Relaxed structures: InGa5N5Sb

One point defect at a time was put into InGa5N5Sb: Ga vacancy (site 2 of 5); Ga vacancy (site 3 of 5); F interstitial. The perfect cell has 36 atoms. Its lattice was held, and the atoms relaxed.

InGa5N5Sb (P3m1), relaxed in r2SCAN:
{"group": "P3m1", "cell": {"a": 3.232, "c": 19.939}, "sites": [["Ga", "1a", 0, 0, 0.1658], ["Ga", "1a", 0, 0, 0.4484], ["Ga", "1a", 0, 0, 0.9056], ["Ga", "1c", "2/3", "1/3", 0.0363], ["Ga", "1c", "2/3", "1/3", 0.5794], ["In", "1c", "2/3", "1/3", 0.3066], ["N", "1a", 0, 0, 0.0684], ["N", "1a", 0, 0, 0.3523], ["N", "1c", "2/3", "1/3", 0.1978], ["N", "1c", "2/3", "1/3", 0.4799], ["N", "1c", "2/3", "1/3", 0.939], ["Sb", "1a", 0, 0, 0.7704]]}

InGa5N5Sb (P3m1), relaxed in PBEsol:
{"group": "P3m1", "cell": {"a": 3.227, "c": 19.478}, "sites": [["Ga", "1a", 0, 0, 0.1654], ["Ga", "1a", 0, 0, 0.4552], ["Ga", "1a", 0, 0, 0.8982], ["Ga", "1b", "1/3", "2/3", 0.0325], ["Ga", "1b", "1/3", "2/3", 0.59], ["In", "1b", "1/3", "2/3", 0.3096], ["N", "1a", 0, 0, 0.0654], ["N", "1a", 0, 0, 0.3565], ["N", "1b", "1/3", "2/3", 0.1982], ["N", "1b", "1/3", "2/3", 0.4875], ["N", "1b", "1/3", "2/3", 0.9325], ["Sb", "1a", 0, 0, 0.759]]}

A neutral Ga vacancy (site 2 of 5) in InGa5N5Sb (P3m1), 36-atom cell, relaxed in r2SCAN:
{"group": "P31m", "cell": {"a": 5.598, "c": 19.939}, "sites": [["Ga", "1a", 0, 0, 0.9636], ["Ga", "2b", "1/3", "2/3", 0.4247], ["Ga", "2b", "1/3", "2/3", 0.9633], ["Ga", "3c", 0, 0.3224, 0.5511], ["Ga", "3c", 0, 0.3329, 0.834], ["Ga", "3c", 0, 0.334, 0.094], ["In", "1a", 0, 0, 0.6925], ["In", "2b", "1/3", "2/3", 0.6935], ["N", "1a", 0, 0, 0.0619], ["N", "1a", 0, 0, 0.5204], ["N", "1a", 0, 0, 0.8024], ["N", "2b", "1/3", "2/3", 0.0613], ["N", "2b", "1/3", "2/3", 0.5204], ["N", "2b", "1/3", "2/3", 0.803], ["N", "3c", 0, 0.333, 0.9322], ["N", "3c", 0, 0.3349, 0.6481], ["Sb", "3c", 0, 0.3403, 0.2302]]}

A neutral Ga vacancy (site 2 of 5) in InGa5N5Sb (P3m1), 36-atom cell, relaxed in PBEsol:
{"group": "P31m", "cell": {"a": 5.59, "c": 19.478}, "sites": [["Ga", "1a", 0, 0, 0.9678], ["Ga", "2b", "1/3", "2/3", 0.4126], ["Ga", "2b", "1/3", "2/3", 0.9672], ["Ga", "3c", 0, 0.3231, 0.5433], ["Ga", "3c", 0, 0.3327, 0.8342], ["Ga", "3c", 0, 0.3346, 0.1018], ["In", "1a", 0, 0, 0.689], ["In", "2b", "1/3", "2/3", 0.6902], ["N", "1a", 0, 0, 0.0689], ["N", "1a", 0, 0, 0.5121], ["N", "1a", 0, 0, 0.8015], ["N", "2b", "1/3", "2/3", 0.0678], ["N", "2b", "1/3", "2/3", 0.5117], ["N", "2b", "1/3", "2/3", 0.8023], ["N", "3c", 0, 0.3328, 0.9351], ["N", "3c", 0, 0.3352, 0.6432], ["Sb", "3c", 0, 0.3465, 0.2421]]}

A neutral Ga vacancy (site 3 of 5) in InGa5N5Sb (P3m1), 36-atom cell, relaxed in r2SCAN:
{"group": "P31m", "cell": {"a": 5.598, "c": 19.939}, "sites": [["Ga", "1a", 0, 0, 0.0943], ["Ga", "1a", 0, 0, 0.8335], ["Ga", "2b", "1/3", "2/3", 0.094], ["Ga", "2b", "1/3", "2/3", 0.5522], ["Ga", "2b", "1/3", "2/3", 0.8341], ["Ga", "3c", 0, 0.6669, 0.9634], ["Ga", "3c", 0, 0.7207, 0.4286], ["In", "3c", 0, 0.6736, 0.6927], ["N", "1a", 0, 0, 0.6461], ["N", "1a", 0, 0, 0.9324], ["N", "2b", "1/3", "2/3", 0.6479], ["N", "2b", "1/3", "2/3", 0.9328], ["N", "3c", 0, 0.5955, 0.512], ["N", "3c", 0, 0.6652, 0.8032], ["N", "3c", 0, 0.6668, 0.062], ["Sb", "1a", 0, 0, 0.231], ["Sb", "2b", "1/3", "2/3", 0.2309]]}

A neutral Ga vacancy (site 3 of 5) in InGa5N5Sb (P3m1), 36-atom cell, relaxed in PBEsol:
{"group": "P31m", "cell": {"a": 5.59, "c": 19.478}, "sites": [["Ga", "1a", 0, 0, 0.1035], ["Ga", "1a", 0, 0, 0.834], ["Ga", "2b", "1/3", "2/3", 0.1027], ["Ga", "2b", "1/3", "2/3", 0.5443], ["Ga", "2b", "1/3", "2/3", 0.8349], ["Ga", "3c", 0, 0.6669, 0.9681], ["Ga", "3c", 0, 0.7202, 0.4157], ["In", "3c", 0, 0.6732, 0.6893], ["N", "1a", 0, 0, 0.6415], ["N", "1a", 0, 0, 0.9359], ["N", "2b", "1/3", "2/3", 0.6424], ["N", "2b", "1/3", "2/3", 0.9364], ["N", "3c", 0, 0.5767, 0.4998], ["N", "3c", 0, 0.665, 0.8028], ["N", "3c", 0, 0.6667, 0.0697], ["Sb", "1a", 0, 0, 0.244], ["Sb", "2b", "1/3", "2/3", 0.2451]]}

A neutral F interstitial in InGa5N5Sb (P3m1), 36-atom cell, relaxed in r2SCAN:
{"group": "P31m", "cell": {"a": 5.598, "c": 19.939}, "sites": [["F", "1a", 0, 0, 0.3995], ["Ga", "3c", 0, 0.3332, 0.9617], ["Ga", "3c", 0, 0.3779, 0.4187], ["Ga", "3c", 0, 0.6662, 0.0926], ["Ga", "3c", 0, 0.6666, 0.8321], ["Ga", "3c", 0, 0.6681, 0.5492], ["In", "3c", 0, 0.3333, 0.6911], ["N", "3c", 0, 0.3329, 0.0592], ["N", "3c", 0, 0.3333, 0.8001], ["N", "3c", 0, 0.3335, 0.5174], ["N", "3c", 0, 0.6666, 0.9296], ["N", "3c", 0, 0.6667, 0.6454], ["Sb", "3c", 0, 0.6553, 0.2282]]}

A neutral F interstitial in InGa5N5Sb (P3m1), 36-atom cell, relaxed in PBEsol:
{"group": "P31m", "cell": {"a": 5.59, "c": 19.478}, "sites": [["F", "1a", 0, 0, 0.3914], ["Ga", "3c", 0, 0.3332, 0.9654], ["Ga", "3c", 0, 0.3807, 0.4095], ["Ga", "3c", 0, 0.6662, 0.0994], ["Ga", "3c", 0, 0.6666, 0.8326], ["Ga", "3c", 0, 0.6682, 0.5433], ["In", "3c", 0, 0.3334, 0.6887], ["N", "3c", 0, 0.3329, 0.0653], ["N", "3c", 0, 0.3333, 0.8], ["N", "3c", 0, 0.3339, 0.5108], ["N", "3c", 0, 0.6666, 0.9326], ["N", "3c", 0, 0.6668, 0.6419], ["Sb", "3c", 0, 0.6574, 0.2384]]}
